Li2CdSiS2Te2 (C2)

Li2CdSiS2Te2 was built from Cu2ZnSiS2Te2 (C2) by replacing Cu by Li, then replacing Zn by Cd.

How was it computed?
Structure relaxed by PBEsol in the program GPAW. Relaxed separately: the hybrid HSE06 (VASP) and the machine-learned potential PET-OMat-S.

Computing times, on virtual CPUs of a shared Intel Xeon server
Method | k-points | One run
PBEsol (GPAW) | 5×5×5 | 1.8 min on 2 CPUs
r2SCAN (GPAW) | 5×5×5 | 2.6 min on 4 CPUs
HSE06 (VASP) | 3×3×3 | not given
PET-OMat-S | n/a | under 1 s on 1 CPU
One run is the wall time to compute the 8-atom cell from scratch, at fixed geometry with those k-points, plus any analysis of its bands, orbitals and charges, which differs between methods. Semilocal runs correct the energies, forces and stresses of HSE06 (VASP) for a coarse k-mesh, and a single run's time leaves them out.

Spin-orbit coupling is left out of the properties listed below, though the crystal holds Te. The formation energy's elemental references include the S8 molecule. The HSE06 k-mesh is coarse, which can put its gap about 0.05 eV off.

Where are the atoms?
{"space_group": "C2 (No. 5)", "abc_angstrom": [12.859, 5.833, 5.682], "angles": [90, 113.58, 90], "sites": [["Si", "2b", 0, 0.0361, 0.5], ["S", "4c", 0.11, 0.2318, 0.3768], ["Li", "4c", 0.2527, 0.48, 0.6792], ["Cd", "2a", 0, 0.4977, 0], ["Te", "4c", 0.3628, 0.2843, 0.1529]]}

What does the calculation predict?
Band gap (eV): PBEsol gives 1.72, HSE06 gives 2.66
Formation energy (eV/atom): PBEsol gives −0.719, HSE06 gives −0.837, PET-OMat-S gives −0.748
Volume per atom (Å³): PBEsol gives 24.41, HSE06 gives 24.95, PET-OMat-S gives 25.46
Bulk modulus (GPa): PBEsol gives 37, PET-OMat-S gives 35
Harmonic-mean electron mass (m_e): PBEsol gives 0.205, HSE06 gives 0.221
Harmonic-mean hole mass (m_e): PBEsol gives 1.16

In PBEsol the gap is indirect; the valence edge is mainly Te p and S p. Hartree-Fock in the program VASP has no result, as it failed a test of convergence.

What is known of its stability?
At 0 K, PBEsol finds no imaginary vibration at the zone centre.